Tetragonal TaNiGe2 from first principles

This crystal was modelled from TaNiAl2 (P4/mmm) by replacing Al by Ge.

We optimised the atoms and lattice with plane-wave r2SCAN in our DFT code, keeping the symmetry. For comparison we relaxed it with the hybrid HSE06 (our DFT code).

Computing times, on virtual CPUs of a shared AMD EPYC server
Method | k-points | One run
r2SCAN (our DFT code) | 12×12×5 | 23 s on 1 CPU
r2SCAN (VASP) | 12×12×5 | not given
mBEEF (VASP) | 12×12×5 | not given
r2SCAN (our DFT code, second run) | 12×12×5 | 70 s on 1 CPU
HSE06 (our DFT code) | 10×10×4 | 53 s on 2 CPUs
HISS (our DFT code) | 10×10×4 | 56 s on 2 CPUs
PBEsol+DMFT (w2dynamics) | 20×20×10 | not given
One run is the wall time to compute the 4-atom cell from scratch, at fixed geometry with those k-points, plus any analysis of its bands, orbitals and charges, which differs between methods. DMFT's k-points and times are for primitive cells, which can have fewer atoms, and one run covers its bands and all the iterations of its loop.

The cell's proportions changed by 26% as it relaxed. A machine-learned potential finds that this structure, once disturbed, distorts and gains at least 214 meV per atom. The properties listed below are for a state with no moment on Ni. The plasma energy is the unscreened one, from the bands' slopes on the Fermi surface, which was sampled on a fine grid of its own, and not on the k-mesh. It is not the plasmon's energy, which is shifted by transitions between bands. Among metals that have been measured, Drude fits to optical data mostly come within 10% of such values for simple and noble metals. They are up to about 40% lower for transition metals and their compounds, and lower still for strongly correlated ones. The mean over directions is a root mean square, and can be far from the value in any one direction: here the values in the basal plane and along c differ by a factor of up to 1.9. Spin-orbit coupling can matter with Ta: in tests on metals with 5d elements, it lowered the plasma energy by 5% typically and 17% at most. The product ρλ of resistivity and mean free path follows from the Fermi surface alone, which was sampled on a fine grid of its own, and not on the k-mesh. It assumes one mean free path λ for all electrons, and gives neither ρ nor λ by itself. The smaller it is, the less resistivity a thin film's or wire's surfaces add. As a guide to real films it is rough: among metals that have been measured, fits to resistivity against thickness match it for some, and are larger for most, at times tenfold. The mean over directions is a harmonic one, and can be far from the value in any one direction: here the values in the basal plane and along c differ by a factor of up to 3.4. Spin-orbit coupling can matter with Ta: in tests on W and Pt, it raised ρλ by 10 to 25%. HSE06 tends to make a metal's bands too wide and its moments too large, so a GGA is often nearer to measurement.

The crystal is tetragonal (P4/mmm). Its primitive cell in extended XYZ format, in Å:
4
Lattice="3.0939 0 0 0 3.0939 0 0 0 6.0768" pbc="T T T"
Ge 1.547 1.547 1.705
Ge 1.547 1.547 4.372
Ni 0 0 3.038
Ta 0 0 0

Property | Method and value
Formation energy (eV/atom) | r2SCAN gives 0.109, HSE06 gives 0.038
Volume per atom (Å³) | r2SCAN gives 14.54, HSE06 gives 14.50
Drude plasma energy (mean over directions), in eV | r2SCAN gives 5.43
Resistivity times mean free path, ρλ (mean over directions), in 10⁻¹⁶ Ω m² | r2SCAN gives 8.05

It has no band gap in r2SCAN, and the states at the Fermi level are mainly Ta d and Ni d. It has none in HSE06 or HISS either. Dynamical mean-field theory (PBEsol+DMFT in w2dynamics; U = 8.5 eV and J = 0.93 eV on Ni d) describes the paramagnet at 600 K. Such results depend on U and J. The paramagnet is a Fermi liquid. It has a mass enhancement of 1.1 and no large unscreened d moment.

At 0 K, PBEsol in our DFT code finds it unstable against strain. In r2SCAN it is unstable against its elements.